Computed properties of Sn6TeSe (Pmmm)

This crystal was modelled from Sn3Se (Pmm2) by making a 1 + 1 superlattice of Se and Te (001) planes.

We optimised the atoms and lattice with plane-wave PBEsol in VASP, keeping the symmetry. We then ran the hybrid HSE06 (VASP) on the result. For comparison we relaxed it with the machine-learned potential SevenNet-0 and r2SCAN (VASP).

Computing times, on virtual CPUs of a shared Intel Xeon server
Method | k-points | One run
PBEsol (VASP) | 9×6×5 | 2.5 min on 2 CPUs
r2SCAN (VASP) | 9×6×5 | 2.7 min on 4 CPUs
rMS-RPBEl (VASP) | 9×6×5 | 4.2 min on 4 CPUs
HSE06 (VASP) | 8×6×6 | 63 min on 16 CPUs
SevenNet-0 | n/a | under 1 s on 1 CPU
One run is the wall time to compute the 8-atom cell from scratch, at fixed geometry with those k-points, plus any analysis of its bands, orbitals and charges, which differs between methods. HSE06 (VASP) takes its exact exchange from every second k-point along each axis.

HSE06 tends to make a metal's bands too wide and its moments too large, so a GGA is often nearer to measurement. The density of states is a broadened average over interpolated bands, and can be 20% or more from the value at the Fermi level itself.

The crystal is orthorhombic (Pmmm). Its primitive cell in extended XYZ format, in Å:
8
Lattice="4.2906 0 0 0 6.1248 0 0 0 8.504" pbc="T T T"
Te 2.145 3.062 2.267
Se 2.145 3.062 6.519
Sn 0 0 0.128
Sn 0 0 4.407
Sn 0 3.062 0.017
Sn 0 3.062 4.518
Sn 2.145 0 2.267
Sn 2.145 0 6.519

At 0 K, SevenNet-0 finds it unstable, with imaginary vibration at the zone centre (down to 80i cm⁻¹).

Property | PBEsol | HSE06 | SevenNet-0 | r2SCAN
Formation energy (eV/atom) | −0.150 | n/a | −0.171 | −0.073
Volume per atom (Å³) | 27.94 | n/a | 29.75 | 28.77
Bulk modulus (GPa) | n/a | n/a | 39 | n/a
Density of states within 0.4 eV of E_F (states/eV per atom) | 0.46 | 0.34 | n/a | 0.41

It has no band gap in PBEsol, and the states at the Fermi level are mainly Sn p. It has none in HSE06 either. With 12×8×6 k-points in place of 9×6×5, PBEsol gives a density of states within 0.4 eV of E_F of 0.42 states/eV per atom.